Relaxed structures: W3MoSe5Te3

In W3MoSe5Te3, one Te atom in 12 (next to 3 W) was replaced by S, Cl or Sb. All runs used one cell of 48 atoms, in which the atoms and the lattice relaxed.

S substituting for Te (next to 3 W) in W3MoSe5Te3 (P1), 1 in 12, relaxed in r2SCAN+rVV10:
48
Lattice="-1.2363 6.7456 5.7003 1.2373 6.7457 -5.7002 -14.0886 1.6854 0.1311" pbc="T T T"
W -2.45 6.69 -4.504
Mo -9.74 6.745 -3.906
Te -11.787 8.433 -3.365
Se -4.48 6.729 -2.982
Se -4.503 10.141 -2.917
Se -8.367 5.058 -2.615
Se -8.367 8.432 -2.614
Se -1.262 3.373 -2.249
Se -1.261 6.744 -2.249
Se -1.272 10.122 -2.241
W -3.081 5.059 -1.688
W -3.086 8.429 -1.693
W -3.082 11.805 -1.615
W -10.355 5.058 -1.067
W -10.355 8.434 -1.066
W -10.365 11.804 -1.072
Se -12.143 10.116 -0.45
Se -12.142 13.492 -0.451
Se -12.138 3.372 -0.45
Se -12.138 6.745 -0.45
Te -5.32 1.644 -0.154
Te -5.332 5.059 -0.165
Te -5.319 8.474 -0.154
S -4.938 11.805 -0.064
Te -8.731 3.369 0.299
Te -8.731 6.747 0.299
Te -8.726 10.128 0.29
Te -8.727 13.48 0.29
Se -1.94 1.688 0.575
Se -1.945 5.059 0.584
Se -1.94 8.429 0.575
Se -1.83 11.804 0.595
W -3.733 3.372 1.23
W -3.732 6.746 1.23
W -3.686 10.173 1.196
Mo -10.978 3.375 1.799
Mo -10.979 6.743 1.799
Mo -10.975 10.117 1.794
Te -13.032 5.059 2.328
Te -13.026 8.432 2.333
Te -13.023 11.802 2.335
Se -5.717 10.134 2.718
Se -5.74 6.723 2.783
Se -9.603 5.059 3.092
Se -9.604 8.43 3.086
Se -2.509 6.741 3.459
W -4.323 8.434 4.008
W -11.592 8.429 4.633

S substituting for Te (next to 3 W) in W3MoSe5Te3 (P1), 1 in 12, relaxed in rVV10 (doubtful: it relaxed to a cell whose proportions differ from the given one's by over 8%):
48
Lattice="-1.2627 6.8549 5.7882 1.262 6.8549 -5.7884 -14.1258 1.7146 0.1882" pbc="T T T"
W -2.438 6.797 -4.571
Mo -9.752 6.856 -3.915
Te -11.833 8.572 -3.369
Se -4.507 6.838 -3.028
Se -4.531 10.306 -2.961
Se -8.355 5.142 -2.602
Se -8.356 8.571 -2.601
Se -1.228 3.427 -2.278
Se -1.228 6.855 -2.278
Se -1.24 10.287 -2.269
W -3.081 5.141 -1.712
W -3.087 8.566 -1.717
W -3.085 11.996 -1.636
W -10.38 5.142 -1.032
W -10.38 8.574 -1.03
W -10.391 11.997 -1.038
Se -12.196 3.428 -0.406
Se -12.196 6.857 -0.407
Se -12.202 10.282 -0.408
Se -12.202 13.712 -0.409
Te -5.359 1.669 -0.157
Te -5.371 5.141 -0.169
Te -5.359 8.613 -0.157
S -4.968 11.996 -0.063
Te -8.723 10.296 0.349
Te -8.725 13.699 0.349
Te -8.731 3.426 0.359
Te -8.732 6.859 0.36
Se -1.921 1.715 0.589
Se -1.925 5.141 0.597
Se -1.921 8.567 0.589
Se -1.808 11.996 0.609
W -3.7 10.34 1.218
W -3.746 3.426 1.253
W -3.747 6.856 1.253
Mo -11.016 3.433 1.88
Mo -11.017 6.853 1.881
Mo -11.013 10.282 1.874
Te -13.105 5.142 2.412
Te -13.099 8.57 2.417
Te -13.095 11.994 2.419
Se -5.793 6.831 2.827
Se -5.769 10.299 2.761
Se -9.614 5.143 3.195
Se -9.618 8.568 3.188
Se -2.503 6.849 3.519
W -4.349 8.57 4.071
W -11.644 8.566 4.756

Cl substituting for Te (next to 3 W) in W3MoSe5Te3 (P1), 1 in 12, relaxed in r2SCAN+rVV10:
48
Lattice="-1.243 6.7503 5.7035 1.241 6.7513 -5.7051 -14.0529 1.6899 0.1519" pbc="T T T"
W -2.445 6.72 -4.462
Mo -9.704 6.751 -3.895
Te -11.753 8.44 -3.357
Se -4.481 6.747 -2.962
Se -4.501 10.15 -2.924
Se -8.331 5.065 -2.603
Se -8.332 8.44 -2.603
Se -1.245 3.36 -2.24
Se -1.243 6.77 -2.241
Se -1.253 10.143 -2.236
W -3.062 5.067 -1.708
W -3.079 8.452 -1.691
W -3.061 11.821 -1.664
W -10.321 5.065 -1.057
W -10.323 8.441 -1.056
W -10.335 11.816 -1.063
Se -12.103 3.376 -0.438
Se -12.105 6.752 -0.438
Se -12.11 10.125 -0.44
Se -12.112 13.505 -0.44
Te -5.319 5.063 -0.175
Te -5.312 1.659 -0.143
Te -5.312 8.467 -0.144
Cl -5.001 11.813 -0.078
Te -8.699 3.375 0.312
Te -8.699 6.754 0.312
Te -8.699 10.138 0.302
Te -8.699 13.493 0.302
Se -1.942 1.689 0.595
Se -1.941 5.064 0.581
Se -1.943 8.438 0.594
Se -1.874 11.814 0.59
W -3.687 10.156 1.242
W -3.73 3.382 1.25
W -3.731 6.745 1.251
Mo -10.947 3.38 1.815
Mo -10.948 6.748 1.814
Mo -10.947 10.127 1.809
Te -13.002 5.064 2.341
Te -12.997 8.439 2.346
Te -12.995 11.813 2.347
Se -5.722 10.133 2.743
Se -5.746 6.732 2.779
Se -9.572 5.065 3.109
Se -9.575 8.439 3.102
Se -2.492 6.739 3.468
W -4.321 8.425 4.014
W -11.565 8.435 4.648

Cl substituting for Te (next to 3 W) in W3MoSe5Te3 (P1), 1 in 12, relaxed in rVV10 (doubtful: it relaxed to a cell whose proportions differ from the given one's by over 8%):
48
Lattice="-1.2661 6.8573 5.7908 1.2643 6.8584 -5.7924 -14.105 1.7165 0.1999" pbc="T T T"
W -2.436 6.828 -4.524
Mo -9.729 6.858 -3.912
Te -11.812 8.574 -3.369
Se -4.512 6.855 -3.006
Se -4.536 10.312 -2.969
Se -8.331 5.145 -2.599
Se -8.332 8.575 -2.598
Se -1.21 3.412 -2.267
Se -1.211 6.879 -2.268
Se -1.219 10.305 -2.263
W -3.063 5.146 -1.736
W -3.081 8.59 -1.716
W -3.065 12.005 -1.69
W -10.359 5.145 -1.031
W -10.359 8.577 -1.029
W -10.371 12.003 -1.038
Se -12.174 3.429 -0.403
Se -12.175 6.859 -0.404
Se -12.181 10.286 -0.406
Se -12.181 13.718 -0.406
Te -5.358 5.143 -0.179
Te -5.355 1.682 -0.146
Te -5.355 8.605 -0.147
Cl -5.042 12 -0.081
Te -8.71 3.428 0.364
Te -8.71 6.861 0.364
Te -8.706 10.3 0.353
Te -8.706 13.706 0.353
Se -1.924 1.716 0.608
Se -1.926 5.145 0.593
Se -1.924 8.572 0.607
Se -1.858 12.001 0.603
W -3.747 3.434 1.276
W -3.747 6.854 1.276
W -3.702 10.316 1.268
Mo -10.996 3.435 1.887
Mo -10.997 6.853 1.887
Mo -10.994 10.288 1.879
Te -13.087 5.144 2.417
Te -13.079 8.573 2.421
Te -13.078 12 2.422
Se -5.802 6.837 2.822
Se -5.778 10.292 2.785
Se -9.591 5.145 3.203
Se -9.598 8.572 3.193
Se -2.483 6.845 3.528
W -4.347 8.558 4.076
W -11.625 8.568 4.762

Sb substituting for Te (next to 3 W) in W3MoSe5Te3 (P1), 1 in 12, relaxed in r2SCAN+rVV10:
48
Lattice="-1.2544 6.7782 5.7241 1.2549 6.7782 -5.724 -14.0435 1.6941 0.1881" pbc="T T T"
W -2.406 6.754 -4.474
Mo -9.715 6.777 -3.877
Te -11.757 8.473 -3.338
Se -4.429 6.769 -2.959
Se -4.43 10.174 -2.934
Se -8.349 5.083 -2.581
Se -8.349 8.472 -2.581
Se -1.211 3.395 -2.227
Se -1.211 6.772 -2.227
Se -1.214 10.16 -2.234
W -3.028 5.084 -1.676
W -3.026 8.466 -1.685
W -3.021 11.862 -1.661
W -10.337 5.083 -1.029
W -10.336 8.473 -1.028
W -10.332 11.861 -1.028
Se -12.115 3.388 -0.41
Se -12.114 6.778 -0.41
Se -12.113 10.168 -0.411
Se -12.113 13.554 -0.411
Sb -5.331 11.862 -0.165
Te -5.261 1.671 -0.138
Te -5.27 5.084 -0.141
Te -5.261 8.496 -0.138
Te -8.718 3.388 0.342
Te -8.718 6.778 0.342
Te -8.713 10.167 0.343
Te -8.713 13.555 0.343
Se -1.902 1.694 0.593
Se -1.897 5.084 0.597
Se -1.901 8.474 0.593
Se -1.879 11.862 0.598
W -3.661 10.192 1.25
W -3.671 3.39 1.252
W -3.671 6.777 1.252
Mo -10.969 3.389 1.848
Mo -10.97 6.777 1.848
Mo -10.969 10.167 1.847
Te -13.012 5.083 2.387
Te -13.012 8.472 2.386
Te -13.012 11.861 2.386
Se -5.684 6.772 2.79
Se -5.683 10.177 2.765
Se -9.602 5.083 3.143
Se -9.603 8.473 3.143
Se -2.469 6.785 3.491
W -4.28 8.48 4.039
W -11.591 8.471 4.696

Sb substituting for Te (next to 3 W) in W3MoSe5Te3 (P1), 1 in 12, relaxed in rVV10 (doubtful: it relaxed to a cell whose proportions differ from the given one's by over 8%):
48
Lattice="-1.2809 6.8883 5.811 1.281 6.8883 -5.811 -14.1141 1.722 0.24" pbc="T T T"
W -2.403 6.86 -4.54
Mo -9.751 6.888 -3.889
Te -11.827 8.611 -3.346
Se -4.463 6.878 -3.004
Se -4.464 10.339 -2.978
Se -8.36 5.166 -2.571
Se -8.359 8.61 -2.572
Se -1.185 3.45 -2.254
Se -1.185 6.882 -2.254
Se -1.189 10.325 -2.26
W -3.036 5.166 -1.7
W -3.033 8.602 -1.709
W -3.031 12.054 -1.682
W -10.386 5.166 -0.998
W -10.385 8.611 -0.998
W -10.381 12.055 -0.998
Se -12.196 3.444 -0.372
Se -12.196 6.889 -0.372
Se -12.195 10.334 -0.373
Se -12.195 13.775 -0.373
Sb -5.385 12.055 -0.171
Te -5.309 1.699 -0.141
Te -5.318 5.166 -0.145
Te -5.309 8.633 -0.141
Te -8.739 3.444 0.398
Te -8.739 6.889 0.399
Te -8.735 10.333 0.399
Te -8.735 13.776 0.399
Se -1.892 1.72 0.608
Se -1.886 5.166 0.611
Se -1.892 8.612 0.608
Se -1.867 12.054 0.612
W -3.692 3.446 1.275
W -3.692 6.886 1.274
W -3.684 10.361 1.271
Mo -11.031 3.445 1.923
Mo -11.031 6.888 1.923
Mo -11.031 10.333 1.923
Te -13.109 5.166 2.466
Te -13.109 8.611 2.465
Te -13.109 12.054 2.465
Se -5.745 6.882 2.833
Se -5.744 10.342 2.807
Se -9.639 5.166 3.24
Se -9.64 8.611 3.239
Se -2.469 6.895 3.551
W -4.314 8.618 4.102
W -11.666 8.61 4.813
